Relaxed structures: Ta3Nb2TiC6

One point defect at a time was put into Ta3Nb2TiC6: C vacancy (next to 3 Nb and 3 Ta); C vacancy (next to 2 Nb, 3 Ta and 1 Ti); Ti-on-Ta antisite (site 2 of 2). The perfect cell has 24 atoms. Its lattice was held, and the atoms relaxed.

Ta3Nb2TiC6 (P-1), relaxed in r2SCAN:
{"group": "P-1", "cell": {"a": 3.15, "b": 5.446, "c": 8.321, "alpha": 109.1, "beta": 100.91, "gamma": 90.0}, "sites": [["C", "2i", 0.0821, 0.7487, 0.1639], ["C", "2i", 0.2493, 0.2449, 0.4986], ["C", "2i", 0.4181, 0.7512, 0.8361], ["Nb", "2i", 0.1664, 0.5004, 0.3322], ["Ta", "1a", 0, 0, 0], ["Ta", "2i", 0.3335, 0.002, 0.6676], ["Ti", "1e", 0.5, 0.5, 0]]}

Ta3Nb2TiC6 (P-1), relaxed in PBEsol:
{"group": "P-1", "cell": {"a": 3.131, "b": 5.412, "c": 8.269, "alpha": 109.09, "beta": 100.91, "gamma": 90.0}, "sites": [["C", "2i", 0.0816, 0.416, 0.1634], ["C", "2i", 0.2494, 0.2529, 0.4988], ["C", "2i", 0.4179, 0.0858, 0.836], ["Nb", "2i", 0.1658, 0.8317, 0.3322], ["Ta", "1a", 0, 0, 0], ["Ta", "2i", 0.3342, 0.6659, 0.668], ["Ti", "1e", 0.5, 0.5, 0]]}

A neutral C vacancy (next to 3 Nb and 3 Ta) in Ta3Nb2TiC6 (P-1), 24-atom cell, relaxed in r2SCAN:
23
Lattice="-1.8154 -3.1498 5.1348 -1.8154 3.1498 5.1348 -6.3551 1.5749 -5.1353" pbc="T T T"
Nb -4.575 1.571 -2.539
C -3.63 -0.001 -1.261
C -6.329 1.568 -1.276
Ta -8.168 -1.56 0.005
Ta -5.461 0.027 -0.031
Ta -2.746 1.582 0.003
Ta -5.469 3.113 -0.032
C -7.289 0.001 1.277
C -1.797 0 1.288
C -4.544 1.575 1.259
C -7.281 3.15 1.278
Nb -3.603 0.037 2.594
Nb -6.342 1.567 2.579
Nb -3.609 3.122 2.592
C -8.189 1.576 3.842
C -2.749 1.581 3.848
C -2.706 -1.576 3.853
C -5.445 0.001 3.875
Ta -1.822 -0.01 5.149
Ta -4.504 1.58 5.115
C -3.605 -0.002 6.427
Ti -2.717 -1.563 7.681
Ti -2.72 1.561 7.69

A neutral C vacancy (next to 3 Nb and 3 Ta) in Ta3Nb2TiC6 (P-1), 24-atom cell, relaxed in PBEsol:
23
Lattice="-1.8045 -3.1308 5.1025 -1.8045 3.1308 5.1025 -6.3157 1.5654 -5.1025" pbc="T T T"
Nb -4.55 1.562 -2.521
C -3.607 -0.001 -1.258
C -6.294 1.558 -1.275
Ta -8.116 -1.553 0.006
Ta -5.43 0.027 -0.032
Ta -2.723 1.571 0.004
Ta -5.438 3.095 -0.034
C -7.243 0.001 1.275
C -1.787 -0.001 1.286
C -4.516 1.565 1.256
C -7.235 3.132 1.276
Nb -3.58 0.039 2.58
Nb -6.305 1.559 2.562
Nb -3.586 3.1 2.577
C -2.691 -1.566 3.822
C -5.411 0.001 3.846
C -8.139 1.566 3.814
C -2.729 1.572 3.82
Ta -1.81 -0.009 5.114
Ta -4.475 1.569 5.083
C -3.585 -0.001 6.392
Ti -2.702 -1.555 7.636
Ti -2.707 1.553 7.643

A neutral C vacancy (next to 2 Nb, 3 Ta and 1 Ti) in Ta3Nb2TiC6 (P-1), 24-atom cell, relaxed in r2SCAN:
23
Lattice="-1.8154 -3.1498 5.1348 -1.8154 3.1498 5.1348 -6.3551 1.5749 -5.1353" pbc="T T T"
C -3.626 0.004 -1.259
C -6.382 1.567 -1.291
Ta -5.449 -0.01 -0.019
Ta -8.147 1.615 0.036
Ta -2.752 1.572 0.032
Ta -8.158 4.694 0.034
C -7.287 0 1.267
C -1.798 -0.006 1.295
C -4.503 1.567 1.27
C -7.324 3.157 1.264
Nb -3.642 0.038 2.535
Nb -3.647 3.1 2.535
Ti -9.017 3.154 2.522
Nb -6.383 -1.553 2.569
Nb -6.368 1.561 2.581
Ti -0.936 1.581 2.564
C -8.187 1.578 3.847
C -5.446 -0.001 3.874
C -2.704 1.576 3.861
Ta -7.26 0.01 5.114
Ta -4.507 1.565 5.159
C -3.611 0.006 6.433
C -6.353 1.575 6.401

A neutral C vacancy (next to 2 Nb, 3 Ta and 1 Ti) in Ta3Nb2TiC6 (P-1), 24-atom cell, relaxed in PBEsol:
23
Lattice="-1.8045 -3.1308 5.1025 -1.8045 3.1308 5.1025 -6.3157 1.5654 -5.1025" pbc="T T T"
C -3.601 0.004 -1.255
C -6.346 1.558 -1.289
Ta -5.421 -0.009 -0.018
Ta -8.098 1.604 0.036
Ta -2.732 1.563 0.034
Ta -8.109 4.665 0.032
C -7.244 -0.001 1.264
C -1.785 -0.005 1.293
C -4.478 1.558 1.266
C -7.276 3.138 1.262
Nb -3.619 0.039 2.52
Ti -0.927 1.57 2.547
Ti -8.962 3.134 2.507
Nb -3.625 3.082 2.518
Nb -6.337 -1.548 2.554
Nb -6.329 1.554 2.562
C -5.411 -0.001 3.846
C -8.14 1.568 3.816
C -2.687 1.566 3.831
Ta -7.219 0.008 5.083
Ta -4.48 1.558 5.126
C -3.588 0.005 6.399
C -6.313 1.566 6.367

A neutral Ti-on-Ta antisite (site 2 of 2) in Ta3Nb2TiC6 (P-1), 24-atom cell, relaxed in r2SCAN:
24
Lattice="-1.8154 -3.1498 5.1348 -1.8154 3.1498 5.1348 -6.3551 1.5749 -5.1353" pbc="T T T"
Nb -4.564 1.574 -2.58
C -3.631 0 -1.26
C -6.377 1.575 -1.292
Ta -5.467 -0.008 -0.012
Ti 0 0 0
Ta -2.713 1.567 0.007
C -7.287 -0.007 1.27
C -1.79 0.001 1.283
C -4.541 1.574 1.259
C -7.286 3.157 1.269
Ti -0.908 -1.575 2.567
Nb -3.63 0 2.562
Nb -6.356 1.575 2.572
Ti -0.908 1.575 2.567
C -2.7 -1.582 3.866
C -5.445 0.001 3.875
C -8.196 1.574 3.851
C -2.699 1.582 3.865
Ta -7.272 0.008 5.127
Ta -1.815 0 5.135
Ta -4.519 1.583 5.147
C -3.609 0 6.426
C -6.355 1.575 6.394
Nb -5.421 0.001 7.714

A neutral Ti-on-Ta antisite (site 2 of 2) in Ta3Nb2TiC6 (P-1), 24-atom cell, relaxed in PBEsol:
24
Lattice="-1.8045 -3.1308 5.1025 -1.8045 3.1308 5.1025 -6.3157 1.5654 -5.1025" pbc="T T T"
Nb -4.534 1.565 -2.561
C -3.609 -0.001 -1.256
C -6.339 1.566 -1.289
Ta -5.435 -0.007 -0.012
Ti 0 0 0
Ta -2.693 1.558 0.008
C -7.245 -0.01 1.265
C -1.773 0.001 1.279
C -4.513 1.565 1.256
C -7.245 3.141 1.264
Nb -3.603 0.001 2.548
Ti -0.902 -1.565 2.551
Nb -6.322 1.565 2.555
Ti -0.902 1.565 2.551
C -2.68 -1.575 3.838
C -5.411 0.001 3.846
C -8.152 1.565 3.823
C -2.679 1.575 3.838
Ta -7.232 0.007 5.094
Ta -1.805 0 5.103
Ta -4.49 1.573 5.114
C -3.586 0 6.392
C -6.316 1.566 6.359
Nb -5.391 0.001 7.664
